Computed properties of Cd2CoC10N4O8H14Cl4 (P-1)

Cd2CoC10N4O8H14Cl4 was derived from Cd2CuC10N4O8H14Cl4 (P-1) by replacing Cu by Co.

The geometry is from HSE06 (our DFT code, 420 eV cutoff) under symmetry constraints. Values from r2SCAN (our DFT code) follow a separate relaxation.

Computing times, on virtual CPUs of a shared AMD EPYC server
Method | k-points | One run
HSE06 (our DFT code) | 2×2×2 | 2.7 min on 4 CPUs
r2SCAN (our DFT code) | 3×3×2 | 2 min on 4 CPUs
r2SCAN+rVV10 (our DFT code) | 3×3×2 | 1.7 min on 2 CPUs
DSH (VASP) | 2×2×1 | not given
One run is the wall time to compute the 43-atom cell from scratch, at fixed geometry with those k-points, plus any analysis of its bands, orbitals and charges, which differs between methods. One run of DSH (VASP) leaves out the run for its permittivity. Semilocal runs correct the energies, forces and stresses of HSE06 (our DFT code) for a coarse k-mesh, and a single run's time leaves them out.

The formation energy's elemental references include diamond-cubic C. The HSE06 k-mesh is coarse, which can put its gap about 0.1 eV off. The spins were started parallel, and another order may lie lower.

Triclinic, P-1 (No. 2), with a = 6.636 Å, b = 8.306 Å, c = 10.645 Å, α = 75.3°, β = 77.3°, γ = 86.9°
H 2i (0.040, 0.532, 0.2748), 2i (0.407, 0.132, 0.8379), 2i (0.682, 0.048, 0.2988), 2i (0.343, 0.200, 0.3452), 2i (0.189, 0.173, 0.2633), 2i (0.453, 0.439, 0.3628), 2i (0.639, 0.316, 0.3776)
C 2i (0.006, 0.745, 0.3583), 2i (0.041, 0.353, 0.7192), 2i (0.287, 0.167, 0.7814), 2i (0.239, 0.068, 0.7053), 2i (0.166, 0.694, 0.4415)
N 2i (0.095, 0.114, 0.6346), 2i (0.190, 0.310, 0.7869)
O 2i (0.178, 0.785, 0.5189), 2i (0.270, 0.568, 0.4320), 2i (0.245, 0.119, 0.3404), 2i (0.539, 0.358, 0.3216)
Cl 2i (0.411, 0.693, 0.0332), 2i (0.024, 0.313, 0.1204)
Co 1b (0, 0, 1/2)
Cd 2i (0.712, 0.507, 0.0918)

Band gap (eV): HSE06 gives 3.70, r2SCAN gives 1.79
Formation energy (eV/atom): HSE06 gives −0.677, r2SCAN gives −0.683
Spin moment per atom (μB): HSE06 gives 0.07, r2SCAN gives 0.07
Volume per atom (Å³): HSE06 gives 12.87, r2SCAN gives 12.31

The hybrid DSH in the program VASP disagrees on the band gap, giving 6.13 eV. PBEsol+SOC in the program VASP disagrees on the band gap, giving 0.46 eV. Local-orbital LDA in the program CP2K has no result, as it didn't converge within the allowed steps. The machine-learned potential PET-OMat-S has no result, as it relaxes the crystal to another structure.

At 0 K, PBEsol in our DFT code finds no imaginary vibration at the zone centre.